Relaxed structures: MgZn3O4

Biaxial strain was applied to MgZn3O4 in the (001) plane. Positive strain is tensile. The atoms and the rest of the lattice relaxed, so that the only stress is the imposed one.

MgZn3O4 (I-42m), relaxed in AM05 (SIESTA):
{"group": "I-42m", "cell": {"a": 4.571, "c": 9.146}, "sites": [["Mg", "2b", 0, 0, 0.5], ["O", "8i", 0.2496, 0.2496, 0.125], ["Zn", "2a", 0, 0, 0], ["Zn", "4d", 0, 0.5, 0.25]]}

MgZn3O4 (I-42m), -1.2% biaxial strain in the (001) plane, relaxed in PBEsol (Quantum ESPRESSO):
{"group": "I-42m", "cell": {"a": 4.499, "c": 9.269}, "sites": [["Mg", "2b", 0, 0, 0.5], ["O", "8i", 0.2492, 0.2492, 0.6245], ["Zn", "2a", 0, 0, 0], ["Zn", "4d", 0, 0.5, 0.25]]}

MgZn3O4 (I-42m), -1.2% biaxial strain in the (001) plane, relaxed in AM05 (SIESTA):
{"group": "I-42m", "cell": {"a": 4.516, "c": 9.31}, "sites": [["Mg", "2b", 0, 0, 0.5], ["O", "8i", 0.2497, 0.2497, 0.125], ["Zn", "2a", 0, 0, 0], ["Zn", "4d", 0, 0.5, 0.25]]}

MgZn3O4 (I-42m), +1.2% biaxial strain in the (001) plane, relaxed in PBEsol (Quantum ESPRESSO):
{"group": "I-42m", "cell": {"a": 4.608, "c": 8.929}, "sites": [["Mg", "2b", 0, 0, 0.5], ["O", "8i", 0.2493, 0.2493, 0.6246], ["Zn", "2a", 0, 0, 0], ["Zn", "4d", 0, 0.5, 0.25]]}

MgZn3O4 (I-42m), +1.2% biaxial strain in the (001) plane, relaxed in AM05 (SIESTA):
{"group": "I-42m", "cell": {"a": 4.625, "c": 8.976}, "sites": [["Mg", "2b", 0, 0, 0.5], ["O", "8i", 0.2495, 0.2495, 0.1251], ["Zn", "2a", 0, 0, 0], ["Zn", "4d", 0, 0.5, 0.25]]}

MgZn3O4 (I-42m), +2.4% biaxial strain in the (001) plane, relaxed in PBEsol (Quantum ESPRESSO):
{"group": "I-42m", "cell": {"a": 4.663, "c": 8.746}, "sites": [["Mg", "2b", 0, 0, 0.5], ["O", "8i", 0.2494, 0.2494, 0.6246], ["Zn", "2a", 0, 0, 0], ["Zn", "4d", 0, 0.5, 0.25]]}

MgZn3O4 (I-42m), +2.4% biaxial strain in the (001) plane, relaxed in AM05 (SIESTA):
{"group": "I-42m", "cell": {"a": 4.68, "c": 8.778}, "sites": [["Mg", "2b", 0, 0, 0.5], ["O", "8i", 0.2495, 0.2495, 0.1251], ["Zn", "2a", 0, 0, 0], ["Zn", "4d", 0, 0.5, 0.25]]}

MgZn3O4 (I-42m), +2.4% biaxial strain in the (001) plane, other dimensions held, relaxed in PBEsol (Quantum ESPRESSO):
{"group": "I-42m", "cell": {"a": 4.663, "c": 9.104}, "sites": [["Mg", "2b", 0, 0, 0.5], ["O", "8i", 0.2497, 0.2497, 0.6248], ["Zn", "2a", 0, 0, 0], ["Zn", "4d", 0, 0.5, 0.25]]}

MgZn3O4 (I-42m), +2.4% biaxial strain in the (001) plane, other dimensions held, relaxed in AM05 (SIESTA):
{"group": "I-42m", "cell": {"a": 4.68, "c": 9.146}, "sites": [["Mg", "2b", 0, 0, 0.5], ["O", "8i", 0.249, 0.249, 0.1253], ["Zn", "2a", 0, 0, 0], ["Zn", "4d", 0, 0.5, 0.25]]}
